Crystal record: PdS2F2 (P-1)

PdS2F2 was modelled from PdO2F2 (P-1) by replacing O by S.

How was it computed?
VASP relaxed the cell in rev-vdW-DF2, with PBE PAW potentials (F, S, Pd), a 520 eV cutoff, Gaussian smearing of 0.02 eV. That geometry also served for r2SCAN+rVV10 (VASP).

Computing times, on virtual CPUs of a shared Intel Xeon server
Method | k-points | One run
rev-vdW-DF2 (VASP) | 6×5×5 | not given
r2SCAN+rVV10 (VASP) | 6×5×5 | not given
PBEsol+DMFT (w2dynamics) | 6×6×6 | 9.5 min on 8 CPUs
One run is the wall time to compute the 10-atom cell from scratch, at fixed geometry with those k-points, plus any analysis of its bands, orbitals and charges, which differs between methods. DMFT's k-points and times are for primitive cells, which can have fewer atoms, and one run covers its bands and all the iterations of its loop.

The cell's proportions changed by 29% as it relaxed.

Where are the atoms?
data_PdS2F2
_symmetry_space_group_name_H-M 'P-1'
_symmetry_Int_Tables_number 2
_cell_length_a 5.609
_cell_length_b 5.678
_cell_length_c 6.196
_cell_angle_alpha 82.39
_cell_angle_beta 74.97
_cell_angle_gamma 74.71
loop_
_atom_site_label
_atom_site_fract_x
_atom_site_fract_y
_atom_site_fract_z
S1 0.656 0.1817 0.5531
S2 0.0782 0.6851 0.6425
F1 0.0568 0.1769 0.839
F2 0.4702 0.2145 0.0924
Pd1 0.2052 0.0174 0.1385

Pd has 4 F at 2.03 to 2.23 and 2 S at 2.30 Å.

What does the calculation predict?
Property | Method and value
Band gap (eV) | r2SCAN+rVV10 gives 0.65
Volume per atom (Å³) | rev-vdW-DF2 gives 18.34
Harmonic-mean electron mass (m_e) | r2SCAN+rVV10 gives 0.702
Harmonic-mean hole mass (m_e) | r2SCAN+rVV10 gives 1.15

Dynamical mean-field theory (PBEsol+DMFT in w2dynamics; U = 5.2 eV and J = 0.7 eV on Pd d; a static U of 12 eV on F p and 3 eV on S p) describes the paramagnet at 600 K. Such results depend on U and J, and a gap is typically 0.6 eV off. The paramagnet is an insulator, whose states are 39% Pd d just below the gap and 39% just above. It has a gap of about 0.8 eV and no large unscreened d moment.